Crystal record: Co3Ir2Si10 (C2/m)

This crystal was derived from Co3Ni2Si10 (R-3m; itself made from CoSi2 by substitution) by replacing Ni by Ir.

How was it computed?
We optimised the atoms and lattice with plane-wave PBEsol, keeping the symmetry. For comparison we relaxed it with the machine-learned potential MACE-MPA-0 and r2SCAN.

Computing times, on virtual CPUs of a shared Intel Xeon (Granite Rapids) server
Method | k-points | One run
PBEsol | 10×10×2 | 2.2 min on 1 CPU
r2SCAN | 10×10×2 | 80 s on 2 CPUs
MACE-MPA-0 | n/a | under 1 s on 1 CPU
One run is the wall time to compute the 15-atom cell from scratch, at fixed geometry with those k-points, plus any analysis of its bands, orbitals and charges, which differs between methods.

The relaxed crystal lies within 0.1 Å of the higher symmetry R-3m. In a test of crystals so near a higher symmetry, about one in twenty had stopped over 1 meV per atom short of its minimum. The density of states is a broadened average over interpolated bands, and can be 20% or more from the value at the Fermi level itself. The properties listed below are for a state with no moment on Co.

Where are the atoms?
data_Co3Ir2Si10
_symmetry_space_group_name_H-M 'C2/m'
_symmetry_Int_Tables_number 12
_cell_length_a 6.614
_cell_length_b 3.822
_cell_length_c 16.218
_cell_angle_alpha 90
_cell_angle_beta 97.69
_cell_angle_gamma 90
loop_
_atom_site_label
_atom_site_fract_x
_atom_site_fract_y
_atom_site_fract_z
Si1 0.3499 0 0.0481
Si2 0.7453 0 0.2345
Si3 0.0469 0 0.1402
Si4 0.1513 0 0.4532
Si5 0.4535 0 0.3598
Co1 0.6986 0 0.0946
Co2 0 0.5 0.5
Ir1 0.0993 0 0.2965

What does the calculation predict?
Formation energy (eV/atom): PBEsol gives −0.554, MACE-MPA-0 gives −0.476, r2SCAN gives −0.443
Volume per atom (Å³): PBEsol gives 13.54, MACE-MPA-0 gives 14.01, r2SCAN gives 13.55
Bulk modulus (GPa): MACE-MPA-0 gives 178
Density of states within 0.4 eV of E_F (states/eV per atom): PBEsol gives 0.34, r2SCAN gives 0.31

It has no band gap in PBEsol.

What is known of its stability?
At 0 K, MACE-MPA-0 finds no imaginary vibration in a supercell of 60 atoms.